Relaxed structures: ScInGaN3

Films of ScInGaN3 with (11-20) faces were cut to different thicknesses. Each has the bulk's composition, and bare surfaces. The in-plane lattice was held at the bulk's, and all atoms relaxed.

The (11-20) surface of ScInGaN3 (P3m1), 9.5 Å film, relaxed in PBEsol (Quantum ESPRESSO):
36
Lattice="7.6286 0 0 0 5.4792 0 0 0 20.9187" pbc="T T F"
In 2.763 1.054 6.32
N 4.069 2.807 6.385
N 1.052 4.207 6.556
Sc 5.315 4.572 6.575
N 6.49 0.905 6.652
Ga 7.624 2.541 6.855
In 2.644 3.655 7.837
Ga 0.117 5.356 7.818
N 3.961 0.001 7.88
N 1.329 1.54 7.861
Sc 5.168 1.829 8.003
N 6.368 3.651 8.123
In 2.373 0.998 9.692
N 6.179 1.077 9.747
N 3.722 2.84 9.661
N 0.95 4.652 9.739
Sc 4.977 4.688 9.694
Ga 7.368 2.942 9.895
Ga 7.368 0.202 11.023
N 0.95 1.912 11.18
Sc 4.977 1.949 11.224
In 2.373 3.737 11.227
N 6.179 3.817 11.172
N 3.722 0.1 11.258
N 6.368 0.911 12.796
Sc 5.168 4.568 12.916
N 3.961 2.74 13.039
In 2.644 0.916 13.081
Ga 0.117 2.616 13.101
N 1.329 4.28 13.058
Ga 7.624 5.28 14.063
Sc 5.315 1.832 14.344
N 6.49 3.644 14.266
N 1.052 1.467 14.362
N 4.069 0.067 14.534
In 2.763 3.793 14.599
